Crystal record: LiTaFeSn (F-43m)

This crystal was modelled from LiNbFeSn (F-43m) by replacing Nb by Ta.

How was it computed?
The geometry is from r2SCAN (VASP, 520 eV cutoff) under symmetry constraints. Single-point runs followed with the hybrid HSE06 (VASP) and RPA@r2SCAN (VASP). Values from PBEsol (GPAW) follow a separate relaxation.

Computing times, on virtual CPUs of a shared Intel Xeon server
Method | k-points | One run
r2SCAN (VASP) | 9×9×9 | not given
r2SCAN (GPAW) | 9×9×9 | 70 s on 2 CPUs
PBEsol (GPAW) | 9×9×9 | 32 s on 2 CPUs
mBJ (VASP) | 9×9×9 | not given
HSE06 (VASP) | 5×5×5 | not given
DD-r2SCANH (VASP) | 5×5×5 | not given
RPA@r2SCAN (VASP) | n/a | not given
PBEsol+DMFT (w2dynamics) | 18×18×18 | not given
One run is the wall time to compute the 4-atom cell from scratch, at fixed geometry with those k-points, plus any analysis of its bands, orbitals and charges, which differs between methods. One run of DD-r2SCANH (VASP) leaves out the run for its permittivity. The RPA's time for a cell covers about twenty starts of its program, on the primitive cell and several k-meshes, which count as one run. DMFT's k-points and times are for primitive cells, which can have fewer atoms, and one run covers its bands and all the iterations of its loop.

The properties listed below are for a state with no moment on Fe. The RPA's numerical error is about 5 meV per atom in a crystal with a clear gap and 15 in one without, or at times three times that, so it doesn't resolve smaller differences. Its formation energies count from magnetic elements whose own energies can be 0.1 to 0.2 eV per atom off.

Where are the atoms?
The crystal is cubic (F-43m). Its primitive cell in POSCAR format:
LiTaFeSn
1.0
-2.1596 -2.1596 3.0541
0 -4.3192 0
2.1596 -2.1596 3.0541
Li Fe Ta Sn
1 1 1 1
Direct
0 0 0
0.5 0.5 0.5
0.75 0.75 0.75
0.25 0.25 0.25

What does the calculation predict?
Property | r2SCAN | HSE06 | PBEsol | RPA@r2SCAN
Band gap (eV) | 1.16 | 1.52 | 0.95 | n/a
Formation energy (eV/atom) | −0.072 | n/a | −0.231 | −0.237
Volume per atom (Å³) | 14.24 | n/a | 14.11 | n/a
Harmonic-mean electron mass (m_e) | 0.492 | n/a | 0.482 | n/a
Harmonic-mean hole mass (m_e) | 0.85 | n/a | 0.88 | n/a

In r2SCAN the gap is indirect; the valence edge is mainly Fe d; the conduction edge is mainly Ta d. HLE16 in the program VASP disagrees on the harmonic-mean hole mass, giving 1.10 m_e. Dynamical mean-field theory (PBEsol+DMFT in w2dynamics; U = 6.6 eV and J = 0.82 eV on Fe d) describes the paramagnet at 600 K. Such results depend on U and J, and a gap is typically 0.6 eV off. The paramagnet is an insulator, whose states are 71% Fe d just below the gap and 33% just above. It has a gap of about 0.9 eV and no large unscreened d moment.

What is known of its stability?
At 0 K, the machine-learned potential MACE-MPA-0 finds no imaginary vibration in a supercell of 32 atoms.